Relaxed structures: GeSi2C2Sn

In GeSi2C2Sn, every Ge atom was replaced by Zr, Pt or Pb. Each began in the structure of GeSi2C2Sn, and the atoms and the lattice relaxed within its symmetry.

GeSi2C2Sn (Imm2), unstable to distortion according to a learned potential, relaxed in PBE:
{"group": "Imm2", "cell": {"a": 3.212, "b": 3.592, "c": 16.038}, "sites": [["C", "2b", 0, 0.5, 0.3618], ["C", "2b", 0, 0.5, 0.9855], ["Ge", "2b", 0, 0.5, 0.645], ["Si", "2a", 0, 0, 0.5504], ["Si", "2a", 0, 0, 0.9256], ["Sn", "2a", 0, 0, 0.2818]]}

ZrSi2C2Sn (Imm2), unstable to distortion according to a learned potential, relaxed in PBE:
{"group": "Imm2", "cell": {"a": 3.088, "b": 3.178, "c": 19.416}, "sites": [["C", "2b", 0, 0.5, 0.368], ["C", "2b", 0, 0.5, 0.9779], ["Si", "2a", 0, 0, 0.5349], ["Si", "2a", 0, 0, 0.9217], ["Sn", "2a", 0, 0, 0.2917], ["Zr", "2b", 0, 0.5, 0.6558]]}

PbSi2C2Sn (Imm2), relaxed in PBE:
{"group": "Imm2", "cell": {"a": 3.126, "b": 3.276, "c": 22.037}, "sites": [["C", "2b", 0, 0.5, 0.3806], ["C", "2b", 0, 0.5, 0.9759], ["Pb", "2b", 0, 0.5, 0.6322], ["Si", "2a", 0, 0, 0.5229], ["Si", "2a", 0, 0, 0.9256], ["Sn", "2a", 0, 0, 0.3128]]}

ZrSi2C2Sn (Imm2), held on the lattice of GeSi2C2Sn, relaxed in PBE:
{"group": "Imm2", "cell": {"a": 3.212, "b": 3.591, "c": 16.038}, "sites": [["C", "2a", 0, 0, 0.3698], ["C", "2a", 0, 0, 0.9746], ["Si", "2b", 0, 0.5, 0.5346], ["Si", "2b", 0, 0.5, 0.9254], ["Sn", "2b", 0, 0.5, 0.2947], ["Zr", "2a", 0, 0, 0.6509]]}
